Computed properties of Ta3Mg (Pm-3n)

Ta3Mg was modelled from Ta3Sn (Pm-3n) by replacing Sn by Mg.

Method
The geometry is from PBEsol (our DFT code, 420 eV cutoff) under symmetry constraints. Values from the machine-learned potential PET-OMAD-S, r2SCAN (our DFT code) and PBE (GPAW) follow a separate relaxation.

Computing times, on virtual CPUs of a shared Intel Xeon (Granite Rapids) server
Method | k-points | One run
PBEsol (our DFT code) | 8×8×8 | 56 s on 1 CPU
PBE (GPAW) | 8×8×8 | not given
r2SCAN (our DFT code) | 8×8×8 | 27 s on 1 CPU
PET-OMAD-S | n/a | under 1 s on 1 CPU
One run is the wall time to compute the 8-atom cell from scratch, at fixed geometry with those k-points, plus any analysis of its bands, orbitals and charges, which differs between methods.

The density of states is a broadened average over interpolated bands, and can be 20% or more from the value at the Fermi level itself. PBEsol: This metal's shear constants change too much with the k-mesh or smearing to give.

Properties
Formation energy (eV/atom): PBEsol gives 0.356, PET-OMAD-S gives 0.297, r2SCAN gives 0.345, PBE gives 0.333
Volume per atom (Å³): PBEsol gives 17.87, PET-OMAD-S gives 17.77, r2SCAN gives 18.20, PBE gives 18.49
Density of states at E_F (states/eV per atom): PBEsol gives 1.33, r2SCAN gives 1.19, PBE gives 1.37
Highest phonon at Γ (cm⁻¹): PBEsol gives 321, PET-OMAD-S gives 312, r2SCAN gives 322

It has no band gap in PBEsol, and the states at the Fermi level are mainly Ta d.

Stability
At 0 K, PBEsol finds it unstable against strain. In PBEsol it is unstable against its elements.

Structure
{"space_group": "Pm-3n (No. 223)", "abc_angstrom": [5.229, 5.229, 5.229], "angles": [90, 90, 90], "sites": [["Mg", "2a", 0, 0, 0], ["Ta", "6c", 0, 0.5, 0.25]]}